Relaxed structures: Na2ZnSiO4

Biaxial strain was applied to Na2ZnSiO4 in the (001) plane. Positive strain is tensile. The atoms and the rest of the lattice relaxed, so that the only stress is the imposed one.

Na2ZnSiO4 (Pc), relaxed in r2SCAN (VASP):
{"group": "Pc", "cell": {"a": 5.229, "b": 5.445, "c": 8.726, "beta": 126.67}, "sites": [["Na", "2a", 0.2662, 0.3213, 0.252], ["Na", "2a", 0.5174, 0.1853, 0.0079], ["O", "2a", 0.0248, 0.1589, 0.9471], ["O", "2a", 0.4138, 0.2909, 0.7287], ["O", "2a", 0.6926, 0.2084, 0.5606], ["O", "2a", 0.8572, 0.3972, 0.282], ["Si", "2a", 0.7502, 0.313, 0.7548], ["Zn", "2a", 0.0018, 0.188, 0.5024]]}

Na2ZnSiO4 (Pc), -2.4% biaxial strain in the (001) plane, relaxed in r2SCAN (VASP):
{"group": "Pc", "cell": {"a": 5.104, "b": 5.316, "c": 8.826, "beta": 125.33}, "sites": [["Na", "2a", 0.2737, 0.3051, 0.2538], ["Na", "2a", 0.5227, 0.1935, 0.0065], ["O", "2a", 0.0228, 0.1641, 0.9446], ["O", "2a", 0.4062, 0.289, 0.7295], ["O", "2a", 0.6918, 0.2104, 0.5635], ["O", "2a", 0.853, 0.3879, 0.2805], ["Si", "2a", 0.7491, 0.3146, 0.7548], ["Zn", "2a", 0.0048, 0.19, 0.5024]]}

Na2ZnSiO4 (Pc), -2.4% biaxial strain in the (001) plane, relaxed in PBE (VASP):
{"group": "Pc", "cell": {"a": 5.21, "b": 5.417, "c": 8.911, "beta": 125.69}, "sites": [["Na", "2a", 0.2703, 0.3122, 0.2534], ["Na", "2a", 0.5199, 0.1902, 0.0072], ["O", "2a", 0.0223, 0.1611, 0.9444], ["O", "2a", 0.41, 0.2883, 0.7291], ["O", "2a", 0.6933, 0.21, 0.5632], ["O", "2a", 0.8544, 0.3927, 0.281], ["Si", "2a", 0.7498, 0.3127, 0.7547], ["Zn", "2a", 0.0042, 0.1913, 0.5025]]}

Na2ZnSiO4 (Pc), -1.2% biaxial strain in the (001) plane, relaxed in r2SCAN (VASP):
{"group": "Pc", "cell": {"a": 5.167, "b": 5.381, "c": 8.77, "beta": 126.0}, "sites": [["Na", "2a", 0.2698, 0.3116, 0.2534], ["Na", "2a", 0.5192, 0.1891, 0.0072], ["O", "2a", 0.0236, 0.1613, 0.9457], ["O", "2a", 0.4101, 0.291, 0.7291], ["O", "2a", 0.6924, 0.2091, 0.562], ["O", "2a", 0.8557, 0.3926, 0.281], ["Si", "2a", 0.7497, 0.314, 0.7547], ["Zn", "2a", 0.0036, 0.1893, 0.5024]]}

Na2ZnSiO4 (Pc), -1.2% biaxial strain in the (001) plane, relaxed in PBE (VASP):
{"group": "Pc", "cell": {"a": 5.274, "b": 5.483, "c": 8.861, "beta": 126.36}, "sites": [["Na", "2a", 0.2671, 0.3205, 0.2531], ["Na", "2a", 0.5176, 0.1855, 0.0076], ["O", "2a", 0.0234, 0.1594, 0.9458], ["O", "2a", 0.4136, 0.289, 0.7285], ["O", "2a", 0.694, 0.2092, 0.5619], ["O", "2a", 0.8557, 0.3969, 0.2815], ["Si", "2a", 0.7502, 0.3123, 0.7548], ["Zn", "2a", 0.0026, 0.1894, 0.5023]]}

Na2ZnSiO4 (Pc), +1.2% biaxial strain in the (001) plane, relaxed in r2SCAN (VASP):
{"group": "Pc", "cell": {"a": 5.292, "b": 5.512, "c": 8.674, "beta": 127.31}, "sites": [["Na", "2a", 0.2638, 0.3296, 0.2526], ["Na", "2a", 0.5152, 0.1786, 0.0088], ["O", "2a", 0.0259, 0.1571, 0.9484], ["O", "2a", 0.4173, 0.2904, 0.7281], ["O", "2a", 0.6936, 0.2085, 0.559], ["O", "2a", 0.8575, 0.4012, 0.2821], ["Si", "2a", 0.7507, 0.3125, 0.7548], ["Zn", "2a", 0.0002, 0.1869, 0.5017]]}

Na2ZnSiO4 (Pc), +1.2% biaxial strain in the (001) plane, relaxed in PBE (VASP):
{"group": "Pc", "cell": {"a": 5.402, "b": 5.616, "c": 8.771, "beta": 127.64}, "sites": [["Na", "2a", 0.2614, 0.336, 0.2525], ["Na", "2a", 0.514, 0.1773, 0.0088], ["O", "2a", 0.0251, 0.1558, 0.9486], ["O", "2a", 0.4202, 0.289, 0.7272], ["O", "2a", 0.6951, 0.2082, 0.559], ["O", "2a", 0.8574, 0.4051, 0.2828], ["Si", "2a", 0.751, 0.3109, 0.7548], ["Zn", "2a", 0, 0.1868, 0.5019]]}

Na2ZnSiO4 (Pc), +2.4% biaxial strain in the (001) plane, relaxed in r2SCAN (VASP):
{"group": "Pc", "cell": {"a": 5.355, "b": 5.577, "c": 8.629, "beta": 127.92}, "sites": [["Na", "2a", 0.2615, 0.3384, 0.2526], ["Na", "2a", 0.5129, 0.1748, 0.0089], ["O", "2a", 0.0267, 0.1557, 0.9499], ["O", "2a", 0.4205, 0.2896, 0.7273], ["O", "2a", 0.6945, 0.2081, 0.5576], ["O", "2a", 0.8576, 0.4051, 0.2827], ["Si", "2a", 0.7511, 0.3118, 0.7548], ["Zn", "2a", 0.9994, 0.1851, 0.5016]]}

Na2ZnSiO4 (Pc), +2.4% biaxial strain in the (001) plane, relaxed in PBE (VASP):
{"group": "Pc", "cell": {"a": 5.466, "b": 5.683, "c": 8.732, "beta": 128.26}, "sites": [["Na", "2a", 0.2591, 0.343, 0.2522], ["Na", "2a", 0.5127, 0.1735, 0.0093], ["O", "2a", 0.0256, 0.154, 0.9499], ["O", "2a", 0.4231, 0.2885, 0.7265], ["O", "2a", 0.6956, 0.208, 0.5576], ["O", "2a", 0.8577, 0.4091, 0.2835], ["Si", "2a", 0.7513, 0.3101, 0.7548], ["Zn", "2a", 0.999, 0.1858, 0.5017]]}

Na2ZnSiO4 (Pc), +2.4% biaxial strain in the (001) plane, other dimensions held, relaxed in r2SCAN (VASP):
{"group": "Pc", "cell": {"a": 5.355, "b": 5.577, "c": 8.802, "beta": 127.32}, "sites": [["Na", "2a", 0.2637, 0.3342, 0.2523], ["Na", "2a", 0.5152, 0.1785, 0.008], ["O", "2a", 0.0214, 0.1552, 0.9463], ["O", "2a", 0.4178, 0.2874, 0.7258], ["O", "2a", 0.6991, 0.2102, 0.5621], ["O", "2a", 0.8559, 0.4045, 0.2844], ["Si", "2a", 0.7507, 0.3108, 0.7549], ["Zn", "2a", 0.0002, 0.1875, 0.5016]]}

Na2ZnSiO4 (Pc), +2.4% biaxial strain in the (001) plane, other dimensions held, relaxed in PBE (VASP):
{"group": "Pc", "cell": {"a": 5.466, "b": 5.683, "c": 8.891, "beta": 127.67}, "sites": [["Na", "2a", 0.2619, 0.3397, 0.2524], ["Na", "2a", 0.5151, 0.1756, 0.0085], ["O", "2a", 0.0202, 0.1536, 0.9464], ["O", "2a", 0.4206, 0.2866, 0.7251], ["O", "2a", 0.6998, 0.2103, 0.5617], ["O", "2a", 0.8561, 0.4084, 0.2849], ["Si", "2a", 0.7508, 0.3096, 0.7549], ["Zn", "2a", 0.9996, 0.1879, 0.5018]]}
